Tetragonal Th3NpO4Se4 from first principles

Th3NpO4Se4 was derived from NpOSe (P4/nmm) by replacing 75% of the Np by Th in an ordered pattern.

Method
The geometry is from PBEsol (VASP, 520 eV cutoff) under symmetry constraints. Values from the machine-learned potential MACE-MPA-0 follow a separate relaxation.

Computing times, on virtual CPUs of a shared Intel Xeon server
Method | k-points | One run
PBEsol (VASP) | 6×6×6 | 3.5 min on 8 CPUs
r2SCAN (VASP) | 6×6×6 | 11 min on 4 CPUs
HSE06 (VASP) | 4×4×4 | 93 min on 16 CPUs
MACE-MPA-0 | n/a | under 1 s on 1 CPU
One run is the wall time to compute the 12-atom cell from scratch, at fixed geometry with those k-points, plus any analysis of its bands, orbitals and charges, which differs between methods.

In compounds of U, Np and Pu the orbital moment opposes the spin and is usually the larger, so a spin moment doesn't compare with a measured moment. A false metallic state tends to favour parallel spins. Real UO2, for one, is an antiferromagnet, and NpO2 and PuO2 have no ordered moment. Spin-orbit coupling is left out of the properties listed below, though it is strong in a 5f shell. PBEsol: Without a Hubbard U, the 5f levels lie too near the Fermi level, and PBEsol's volumes for magnetic 5f compounds are typically 4 to 5% below the measured ones. The spins were started parallel, and another order may lie lower.

Structure
The crystal is tetragonal, I4mm (No. 107), with a = 5.596 Å, c = 13.983 Å. Its sites are O 8c (0.248, 0.248, 0.2491); Se 4b (0, 1/2, 0.0679), 2a (0, 0, 0.4333), 2a (0, 0, 0.9349); Th 4b (0, 1/2, 0.3437), 2a (0, 0, 0.6547); Np 2a (0, 0, 0.1577).

Properties
Formation energy (eV/atom): PBEsol gives −2.748, MACE-MPA-0 gives −2.786
Spin moment per atom (μB): PBEsol gives 0.25
Volume per atom (Å³): PBEsol gives 18.25, MACE-MPA-0 gives 18.86
Bulk modulus (GPa): MACE-MPA-0 gives 114

Stability
At 0 K, MACE-MPA-0 finds no imaginary vibration in a supercell of 48 atoms. Its PBEsol energy of mixing from NpOSe and ThOSe in the P4/nmm structure is +37 meV/atom.